Relaxed structures: Hg2ZnTe3

In Hg2ZnTe3, one Te atom in 15 (next to 4 Hg) was replaced by P, Sb or Bi. All runs used one cell of 30 atoms, in which the atoms and the lattice relaxed.

Hg2ZnTe3 (I-4m2), relaxed in N12 (VASP):
{"group": "I-4m2", "cell": {"a": 4.514, "c": 19.345}, "sites": [["Hg", "4e", 0, 0, 0.1623], ["Te", "2c", 0, 0.5, 0.25], ["Te", "4f", 0, 0.5, 0.5739], ["Zn", "2b", 0, 0, 0.5]]}

P substituting for Te (next to 4 Hg) in Hg2ZnTe3 (I-4m2), 1 in 15, relaxed in r2SCAN (our DFT code):
{"group": "I-4", "cell": {"a": 10.029, "c": 19.207}, "sites": [["Hg", "4e", 0, 0, 0.3385], ["Hg", "8g", 0.0897, 0.3249, 0.1728], ["Hg", "8g", 0.1028, 0.2989, 0.8378], ["P", "2c", 0, 0.5, 0.25], ["Te", "4f", 0, 0.5, 0.5744], ["Te", "8g", 0.094, 0.7975, 0.076], ["Te", "8g", 0.1009, 0.7956, 0.4246], ["Te", "8g", 0.1033, 0.802, 0.7516], ["Zn", "2a", 0, 0, 0], ["Zn", "8g", 0.1021, 0.2992, 0.4995]]}

P substituting for Te (next to 4 Hg) in Hg2ZnTe3 (I-4m2), 1 in 15, relaxed in PBEsol (our DFT code):
{"group": "I-4", "cell": {"a": 9.948, "c": 18.998}, "sites": [["Hg", "4e", 0, 0, 0.3385], ["Hg", "8g", 0.0898, 0.3238, 0.1726], ["Hg", "8g", 0.102, 0.2987, 0.8377], ["P", "2c", 0, 0.5, 0.25], ["Te", "4f", 0, 0.5, 0.5744], ["Te", "8g", 0.0938, 0.7975, 0.0762], ["Te", "8g", 0.101, 0.7953, 0.4243], ["Te", "8g", 0.1035, 0.802, 0.7515], ["Zn", "2a", 0, 0, 0], ["Zn", "8g", 0.1021, 0.2989, 0.4995]]}

P substituting for Te (next to 4 Hg) in Hg2ZnTe3 (I-4m2), 1 in 15, relaxed in N12 (VASP):
{"group": "I-4", "cell": {"a": 10.012, "c": 19.143}, "sites": [["Hg", "4e", 0, 0, 0.3386], ["Hg", "8g", 0.0895, 0.3239, 0.1726], ["Hg", "8g", 0.1014, 0.2987, 0.8378], ["P", "2c", 0, 0.5, 0.25], ["Te", "4f", 0, 0.5, 0.574], ["Te", "8g", 0.0943, 0.7976, 0.0758], ["Te", "8g", 0.1007, 0.7954, 0.4246], ["Te", "8g", 0.1037, 0.8018, 0.7512], ["Zn", "2a", 0, 0, 0], ["Zn", "8g", 0.1022, 0.2987, 0.4995]]}

P substituting for Te (next to 4 Hg) in Hg2ZnTe3 (I-4m2), 1 in 15, relaxed in HSE06 (our DFT code):
{"group": "I-4", "cell": {"a": 10.045, "c": 19.21}, "sites": [["Hg", "4e", 0, 0, 0.3381], ["Hg", "8g", 0.0895, 0.3239, 0.1728], ["Hg", "8g", 0.1016, 0.2988, 0.8374], ["P", "2c", 0, 0.5, 0.25], ["Te", "4f", 0, 0.5, 0.5751], ["Te", "8g", 0.0945, 0.7978, 0.0768], ["Te", "8g", 0.1007, 0.7957, 0.4236], ["Te", "8g", 0.1035, 0.8018, 0.7512], ["Zn", "2a", 0, 0, 0], ["Zn", "8g", 0.1021, 0.2989, 0.4996]]}

P substituting for Te (next to 4 Hg) in Hg2ZnTe3 (I-4m2), 1 in 15, relaxed in LDA (CP2K):
{"group": "I-4", "cell": {"a": 9.887, "c": 18.895}, "sites": [["Hg", "4e", 0, 0, 0.3383], ["Hg", "8g", 0.0899, 0.3241, 0.1723], ["Hg", "8g", 0.1016, 0.2985, 0.8377], ["P", "2c", 0, 0.5, 0.25], ["Te", "4f", 0, 0.5, 0.5742], ["Te", "8g", 0.0937, 0.7974, 0.076], ["Te", "8g", 0.1009, 0.7953, 0.4245], ["Te", "8g", 0.1041, 0.8021, 0.7516], ["Zn", "2a", 0, 0, 0], ["Zn", "8g", 0.1021, 0.2989, 0.4996]]}

Sb substituting for Te (next to 4 Hg) in Hg2ZnTe3 (I-4m2), 1 in 15, relaxed in r2SCAN (our DFT code):
{"group": "I-4", "cell": {"a": 10.093, "c": 19.388}, "sites": [["Hg", "4f", 0, 0.5, 0.5892], ["Hg", "8g", 0.0966, 0.8075, 0.4162], ["Hg", "8g", 0.1064, 0.8025, 0.0878], ["Sb", "2b", 0, 0, 0.5], ["Te", "4e", 0, 0, 0.1759], ["Te", "8g", 0.0958, 0.3012, 0.0013], ["Te", "8g", 0.0986, 0.3, 0.3243], ["Te", "8g", 0.1022, 0.299, 0.676], ["Zn", "2c", 0, 0.5, 0.25], ["Zn", "8g", 0.0996, 0.8004, 0.7491]]}

Sb substituting for Te (next to 4 Hg) in Hg2ZnTe3 (I-4m2), 1 in 15, relaxed in PBEsol (our DFT code):
{"group": "I-4", "cell": {"a": 10.013, "c": 19.173}, "sites": [["Hg", "4e", 0, 0, 0.3391], ["Hg", "8g", 0.0968, 0.3062, 0.1659], ["Hg", "8g", 0.1053, 0.3021, 0.8376], ["Sb", "2c", 0, 0.5, 0.25], ["Te", "4f", 0, 0.5, 0.5743], ["Te", "8g", 0.0963, 0.8013, 0.7512], ["Te", "8g", 0.0987, 0.8, 0.0745], ["Te", "8g", 0.1024, 0.7989, 0.4258], ["Zn", "2a", 0, 0, 0], ["Zn", "8g", 0.0994, 0.3003, 0.4991]]}

Sb substituting for Te (next to 4 Hg) in Hg2ZnTe3 (I-4m2), 1 in 15, relaxed in N12 (VASP):
{"group": "I-4", "cell": {"a": 10.08, "c": 19.346}, "sites": [["Hg", "4e", 0, 0, 0.339], ["Hg", "8g", 0.0965, 0.3066, 0.1656], ["Hg", "8g", 0.1043, 0.3018, 0.8377], ["Sb", "2c", 0, 0.5, 0.25], ["Te", "4f", 0, 0.5, 0.5738], ["Te", "8g", 0.097, 0.801, 0.7509], ["Te", "8g", 0.099, 0.8001, 0.0741], ["Te", "8g", 0.1019, 0.7991, 0.4261], ["Zn", "2a", 0, 0, 0], ["Zn", "8g", 0.0997, 0.3001, 0.4992]]}

Sb substituting for Te (next to 4 Hg) in Hg2ZnTe3 (I-4m2), 1 in 15, relaxed in HSE06 (our DFT code):
{"group": "I-4", "cell": {"a": 10.099, "c": 19.43}, "sites": [["Hg", "4e", 0, 0, 0.3382], ["Hg", "8g", 0.0962, 0.3076, 0.1657], ["Hg", "8g", 0.1042, 0.3016, 0.8372], ["Sb", "2c", 0, 0.5, 0.25], ["Te", "4f", 0, 0.5, 0.575], ["Te", "8g", 0.0976, 0.8009, 0.751], ["Te", "8g", 0.0991, 0.8003, 0.0751], ["Te", "8g", 0.1019, 0.7995, 0.425], ["Zn", "2a", 0, 0, 0], ["Zn", "8g", 0.0996, 0.3, 0.4992]]}

Sb substituting for Te (next to 4 Hg) in Hg2ZnTe3 (I-4m2), 1 in 15, relaxed in LDA (CP2K):
{"group": "I-4", "cell": {"a": 9.947, "c": 19.082}, "sites": [["Hg", "4e", 0, 0, 0.3389], ["Hg", "8g", 0.0967, 0.3068, 0.1656], ["Hg", "8g", 0.1052, 0.302, 0.8377], ["Sb", "2c", 0, 0.5, 0.25], ["Te", "4f", 0, 0.5, 0.574], ["Te", "8g", 0.0967, 0.8013, 0.7513], ["Te", "8g", 0.0986, 0.7999, 0.0743], ["Te", "8g", 0.1023, 0.799, 0.426], ["Zn", "2a", 0, 0, 0], ["Zn", "8g", 0.0994, 0.3002, 0.4991]]}

Bi substituting for Te (next to 4 Hg) in Hg2ZnTe3 (I-4m2), 1 in 15, relaxed in r2SCAN (our DFT code):
{"group": "I-4", "cell": {"a": 10.113, "c": 19.458}, "sites": [["Bi", "2c", 0, 0.5, 0.25], ["Hg", "4e", 0, 0, 0.3395], ["Hg", "8g", 0.0989, 0.3012, 0.1639], ["Hg", "8g", 0.1067, 0.3034, 0.8378], ["Te", "4f", 0, 0.5, 0.5739], ["Te", "8g", 0.0939, 0.8009, 0.751], ["Te", "8g", 0.1003, 0.8008, 0.0738], ["Te", "8g", 0.1022, 0.7999, 0.4265], ["Zn", "2a", 0, 0, 0], ["Zn", "8g", 0.0991, 0.3006, 0.4991]]}

Bi substituting for Te (next to 4 Hg) in Hg2ZnTe3 (I-4m2), 1 in 15, relaxed in PBEsol (our DFT code):
{"group": "I-4", "cell": {"a": 10.033, "c": 19.254}, "sites": [["Bi", "2c", 0, 0.5, 0.25], ["Hg", "4e", 0, 0, 0.3393], ["Hg", "8g", 0.0993, 0.3, 0.1635], ["Hg", "8g", 0.1054, 0.3029, 0.8376], ["Te", "4f", 0, 0.5, 0.5742], ["Te", "8g", 0.0947, 0.8009, 0.7508], ["Te", "8g", 0.1004, 0.8007, 0.074], ["Te", "8g", 0.1023, 0.7999, 0.4262], ["Zn", "2a", 0, 0, 0], ["Zn", "8g", 0.0989, 0.3005, 0.4991]]}

Bi substituting for Te (next to 4 Hg) in Hg2ZnTe3 (I-4m2), 1 in 15, relaxed in N12 (VASP):
{"group": "I-4", "cell": {"a": 10.1, "c": 19.453}, "sites": [["Bi", "2c", 0, 0.5, 0.25], ["Hg", "4e", 0, 0, 0.3389], ["Hg", "8g", 0.0993, 0.3, 0.1624], ["Hg", "8g", 0.1042, 0.3025, 0.8377], ["Te", "4f", 0, 0.5, 0.5738], ["Te", "8g", 0.0958, 0.8006, 0.7506], ["Te", "8g", 0.101, 0.801, 0.0735], ["Te", "8g", 0.1017, 0.8006, 0.4266], ["Zn", "2a", 0, 0, 0], ["Zn", "8g", 0.099, 0.3004, 0.4993]]}

Bi substituting for Te (next to 4 Hg) in Hg2ZnTe3 (I-4m2), 1 in 15, relaxed in HSE06 (our DFT code):
{"group": "I-4", "cell": {"a": 10.119, "c": 19.491}, "sites": [["Bi", "2c", 0, 0.5, 0.25], ["Hg", "4e", 0, 0, 0.3383], ["Hg", "8g", 0.0983, 0.302, 0.1632], ["Hg", "8g", 0.1042, 0.3023, 0.8371], ["Te", "4f", 0, 0.5, 0.5749], ["Te", "8g", 0.0964, 0.8007, 0.7507], ["Te", "8g", 0.1009, 0.8011, 0.0746], ["Te", "8g", 0.1018, 0.8006, 0.4254], ["Zn", "2a", 0, 0, 0], ["Zn", "8g", 0.0991, 0.3002, 0.4992]]}

Bi substituting for Te (next to 4 Hg) in Hg2ZnTe3 (I-4m2), 1 in 15, relaxed in LDA (CP2K):
{"group": "I-4", "cell": {"a": 9.962, "c": 19.149}, "sites": [["Bi", "2c", 0, 0.5, 0.25], ["Hg", "4e", 0, 0, 0.3391], ["Hg", "8g", 0.0989, 0.301, 0.1634], ["Hg", "8g", 0.1054, 0.3027, 0.8377], ["Te", "4f", 0, 0.5, 0.574], ["Te", "8g", 0.0952, 0.801, 0.7509], ["Te", "8g", 0.1003, 0.8006, 0.0738], ["Te", "8g", 0.1023, 0.8, 0.4264], ["Zn", "2a", 0, 0, 0], ["Zn", "8g", 0.0989, 0.3004, 0.4991]]}
